Relaxed structures: AlB2N3

In AlB2N3, every Al atom was replaced by Sc, In or Sb. Each began in the structure of AlB2N3, and the atoms and the lattice relaxed within its symmetry.

AlB2N3 (P63/mcm), relaxed in rev-vdW-DF2 (VASP):
{"group": "P6_3/mcm", "cell": {"a": 4.695, "c": 6.904}, "sites": [["Al", "2a", 0, 0, 0.25], ["B", "4c", "1/3", "2/3", 0.25], ["N", "6g", 0, 0.3812, 0.75]]}

ScB2N3 (P63/mcm), unstable to distortion according to a learned potential, relaxed in rev-vdW-DF2 (VASP):
{"group": "P6_3/mcm", "cell": {"a": 4.86, "c": 7.771}, "sites": [["B", "4c", "1/3", "2/3", 0.25], ["N", "6g", 0, 0.4174, 0.75], ["Sc", "2a", 0, 0, 0.25]]}

ScB2N3 (P63/mcm), held on the lattice of AlB2N3, relaxed in rev-vdW-DF2 (VASP):
{"group": "P6_3/mcm", "cell": {"a": 4.695, "c": 6.904}, "sites": [["B", "4c", "1/3", "2/3", 0.25], ["N", "6g", 0, 0.419, 0.75], ["Sc", "2a", 0, 0, 0.25]]}
